Relaxed structures: InSiTe3

In InSiTe3, one In atom in 6 was replaced by Al or Zn. All runs used one cell of 30 atoms, in which the atoms and the lattice relaxed.

Al substituting for In in InSiTe3 (P-31m), 1 in 6, relaxed in r2SCAN+D3(BJ):
{"group": "R32", "cell": {"a": 12.204, "c": 21.651}, "sites": [["Al", "3b", 0, 0, 0.5], ["In", "6c", 0, 0, 0.1676], ["In", "9e", 0, 0.3335, 0.5], ["Si", "18f", 0.0006, 0.6684, 0.5532], ["Te", "18f", 0.1028, 0.21, 0.4164], ["Te", "18f", 0.1064, 0.2195, 0.0795], ["Te", "18f", 0.1093, 0.2203, 0.745]]}

Al substituting for In in InSiTe3 (P-31m), 1 in 6, relaxed in rVV10:
{"group": "R32", "cell": {"a": 12.433, "c": 21.48}, "sites": [["Al", "3b", 0, 0, 0.5], ["In", "6c", 0, 0, 0.1679], ["In", "9e", 0, 0.3338, 0.5], ["Si", "18f", 0.0007, 0.6687, 0.5544], ["Te", "18f", 0.1032, 0.2095, 0.4138], ["Te", "18f", 0.1073, 0.2196, 0.0767], ["Te", "18f", 0.1101, 0.8893, 0.7419]]}

Zn substituting for In in InSiTe3 (P-31m), 1 in 6, relaxed in r2SCAN+D3(BJ):
{"group": "R32", "cell": {"a": 12.179, "c": 21.579}, "sites": [["In", "6c", 0, 0, 0.1671], ["In", "9e", 0, 0.3282, 0.5], ["Si", "18f", 0.0004, 0.6658, 0.8868], ["Te", "18f", 0.1052, 0.2133, 0.414], ["Te", "18f", 0.1061, 0.2207, 0.7453], ["Te", "18f", 0.108, 0.2201, 0.0786], ["Zn", "3b", 0, 0, 0.5]]}

Zn substituting for In in InSiTe3 (P-31m), 1 in 6, relaxed in rVV10:
{"group": "R32", "cell": {"a": 12.416, "c": 21.415}, "sites": [["In", "6c", 0, 0, 0.1677], ["In", "9e", 0, 0.3278, 0.5], ["Si", "18f", 0.0003, 0.6658, 0.8879], ["Te", "18f", 0.1062, 0.2134, 0.4111], ["Te", "18f", 0.1074, 0.2218, 0.7422], ["Te", "18f", 0.1088, 0.2204, 0.0759], ["Zn", "3b", 0, 0, 0.5]]}
